Crystal record: ZrNbSi4C6 (Pmm2)

This crystal was built from ZrMoSi4C6 (Pmm2; itself made from SiC by substitution) by replacing Mo by Nb.

We optimised the atoms and lattice with plane-wave PBEsol in VASP, keeping the symmetry. We then ran the hybrid HSE06 (VASP) on the result. For comparison we relaxed it with the machine-learned potential MACE-MPA-0.

Computing times, on virtual CPUs of a shared Intel Xeon server
Method | k-points | One run
PBEsol (VASP) | 10×11×3 | not given
r2SCAN (Quantum ESPRESSO) | 10×11×3 | 3.6 min on 12 CPUs
mTASK (VASP) | 10×11×3 | not given
HSE06 (VASP) | 10×12×4 | not given
MACE-MPA-0 | n/a | under 1 s on 1 CPU
One run is the wall time to compute the 12-atom cell from scratch, at fixed geometry with those k-points, plus any analysis of its bands, orbitals and charges, which differs between methods. HSE06 (VASP) takes its exact exchange from every second k-point along each axis.

A machine-learned potential finds that this structure, once disturbed, distorts and gains at least 100 meV per atom. The formation energy's elemental references include diamond-cubic C. HSE06 tends to make a metal's bands too wide and its moments too large, so a GGA is often nearer to measurement. The density of states is a broadened average over interpolated bands, and can be 20% or more from the value at the Fermi level itself.

Method | Formation energy (eV/atom) | Volume per atom (Å³) | Bulk modulus (GPa) | Density of states within 0.4 eV of E_F (states/eV per atom)
PBEsol | −0.063 | 11.81 | n/a | 0.19
HSE06 | n/a | n/a | n/a | 0.14
MACE-MPA-0 | −0.120 | 11.96 | 186 | n/a

It has no band gap in PBEsol, and the states at the Fermi level are mainly Nb d and Zr d. It has none in HSE06 either.

At 0 K, MACE-MPA-0 finds it unstable, with imaginary vibration in a supercell of 48 atoms (down to 87i cm⁻¹).

The crystal is orthorhombic (Pmm2). Its primitive cell in extended XYZ format, in Å:
12
Lattice="3.1866 0 0 0 3.1785 0 0 0 13.9949" pbc="T T T"
C 0 0 0.231
C 1.593 1.589 2.353
C 0 0 4.478
C 1.593 1.589 6.604
C 0 0 9.191
C 1.593 1.589 12.105
Si 1.593 0 3.409
Si 0 1.589 5.559
Si 1.593 0 13.137
Si 0 1.589 1.285
Zr 0 1.589 10.663
Nb 1.593 0 7.957